Crystal record: ZnGa2S2Se2 (C2)

The starting structure is that of ZnGa2S4 (I-4), with half of the S replaced by Se in one ordered arrangement.

Structure relaxed by PBEsol in the program VASP. Also run on that structure: the hybrid HSE06@PBE (GPAW). Relaxed separately: the machine-learned potential SevenNet-l3i5.

Computing times, on virtual CPUs of a shared server
Method | k-points | One run
PBEsol (VASP) | 8×8×10 | not given
HSE06@PBE (GPAW) | 4×4×6 | 4.1 min on 4 CPUs
SevenNet-l3i5 | n/a | under 1 s on 1 CPU
One run is the wall time to compute the 7-atom cell from scratch, at fixed geometry with those k-points, plus any analysis of its bands, orbitals and charges, which differs between methods.

The formation energy's elemental references include the S8 molecule.

{"space_group": "C2 (No. 5)", "abc_angstrom": [7.539, 10.567, 5.373], "angles": [90, 134.09, 90], "sites": [["S", "4c", 0.2507, 0.382, 0.4924], ["Zn", "2b", 0, 0.2557, 0.5], ["Ga", "2a", 0, 0.996, 0], ["Ga", "2b", 0, 0.7533, 0.5], ["Se", "4c", 0.273, 0.1155, 0.0031]]}

Zn has 2 S at 2.34 and 2 Se at 2.45 Å; Ga has 2 S at 2.30 and 2 Se at 2.40 to 2.41 Å.

Property | Method and value
Band gap (eV) | PBEsol gives 1.75, HSE06@PBE gives 2.77
Formation energy (eV/atom) | PBEsol gives −0.680, SevenNet-l3i5 gives −0.685
Volume per atom (Å³) | PBEsol gives 21.96, SevenNet-l3i5 gives 23.37
Bulk modulus (GPa) | SevenNet-l3i5 gives 40

In PBEsol the gap is direct; the valence edge is mainly Se p and S p.

At 0 K, SevenNet-l3i5 finds no imaginary vibration in a supercell of 56 atoms.